Relaxed structures: LaRuCoB2

One point defect at a time was put into LaRuCoB2: La-on-Co antisite; B-on-Ru antisite; La vacancy. The perfect cell has 25 atoms. Its lattice was held, and the atoms relaxed.

LaRuCoB2 (I-4m2), relaxed in PBEsol:
{"group": "I-4m2", "cell": {"a": 3.765, "c": 9.986}, "sites": [["B", "4e", 0, 0, 0.3304], ["Co", "2c", 0, 0.5, 0.25], ["La", "2a", 0, 0, 0], ["Ru", "2d", 0, 0.5, 0.75]]}

A neutral La-on-Co antisite in LaRuCoB2 (I-4m2), 25-atom cell, relaxed in r2SCAN:
{"group": "I-4", "cell": {"a": 8.477, "c": 10.146}, "sites": [["B", "4e", 0, 0, 0.3382], ["B", "8g", 0.1028, 0.3025, 0.8297], ["B", "8g", 0.1204, 0.2545, 0.1469], ["Co", "8g", 0.0916, 0.7996, 0.7465], ["La", "2a", 0, 0, 0], ["La", "2c", 0, 0.5, 0.25], ["La", "8g", 0.1043, 0.2935, 0.5049], ["Ru", "2d", 0, 0.5, 0.75], ["Ru", "8g", 0.0993, 0.7988, 0.2507]]}

A neutral La-on-Co antisite in LaRuCoB2 (I-4m2), 25-atom cell, relaxed in PBEsol:
{"group": "I-4", "cell": {"a": 8.418, "c": 9.986}, "sites": [["B", "4e", 0, 0, 0.3416], ["B", "8g", 0.1028, 0.3024, 0.8343], ["B", "8g", 0.1201, 0.2563, 0.1439], ["Co", "8g", 0.0916, 0.7996, 0.7467], ["La", "2a", 0, 0, 0], ["La", "2c", 0, 0.5, 0.25], ["La", "8g", 0.1025, 0.2938, 0.5044], ["Ru", "2d", 0, 0.5, 0.75], ["Ru", "8g", 0.0993, 0.7984, 0.2507]]}

A neutral B-on-Ru antisite in LaRuCoB2 (I-4m2), 25-atom cell, relaxed in r2SCAN:
{"group": "I-4", "cell": {"a": 8.477, "c": 10.146}, "sites": [["B", "2b", 0, 0, 0.5], ["B", "4f", 0, 0.5, 0.0769], ["B", "8g", 0.0911, 0.8155, 0.5711], ["B", "8g", 0.0988, 0.8004, 0.9227], ["Co", "2a", 0, 0, 0], ["Co", "8g", 0.1001, 0.2969, 0.5002], ["La", "2d", 0, 0.5, 0.75], ["La", "8g", 0.0922, 0.8066, 0.2571], ["Ru", "8g", 0.1037, 0.3023, 0.9978]]}

A neutral B-on-Ru antisite in LaRuCoB2 (I-4m2), 25-atom cell, relaxed in PBEsol:
{"group": "I-4", "cell": {"a": 8.418, "c": 9.986}, "sites": [["B", "2d", 0, 0.5, 0.75], ["B", "4e", 0, 0, 0.331], ["B", "8g", 0.0909, 0.3158, 0.8231], ["B", "8g", 0.099, 0.3008, 0.169], ["Co", "2c", 0, 0.5, 0.25], ["Co", "8g", 0.1003, 0.7972, 0.7501], ["La", "2a", 0, 0, 0], ["La", "8g", 0.0924, 0.3065, 0.5071], ["Ru", "8g", 0.1034, 0.8022, 0.2474]]}

A neutral La vacancy in LaRuCoB2 (I-4m2), 25-atom cell, relaxed in r2SCAN:
{"group": "I-4", "cell": {"a": 8.477, "c": 10.146}, "sites": [["B", "4e", 0, 0, 0.3422], ["B", "8g", 0.0998, 0.2994, 0.8194], ["B", "8g", 0.105, 0.3017, 0.1845], ["Co", "2c", 0, 0.5, 0.25], ["Co", "8g", 0.0993, 0.8002, 0.7423], ["La", "8g", 0.1283, 0.3044, 0.5005], ["Ru", "2d", 0, 0.5, 0.75], ["Ru", "8g", 0.0952, 0.8053, 0.2514]]}

A neutral La vacancy in LaRuCoB2 (I-4m2), 25-atom cell, relaxed in PBEsol:
{"group": "I-4", "cell": {"a": 8.418, "c": 9.986}, "sites": [["B", "4e", 0, 0, 0.3465], ["B", "8g", 0.0997, 0.2994, 0.8233], ["B", "8g", 0.1055, 0.3018, 0.181], ["Co", "2c", 0, 0.5, 0.25], ["Co", "8g", 0.0994, 0.8001, 0.7423], ["La", "8g", 0.1242, 0.3037, 0.5004], ["Ru", "2d", 0, 0.5, 0.75], ["Ru", "8g", 0.0949, 0.8059, 0.2507]]}
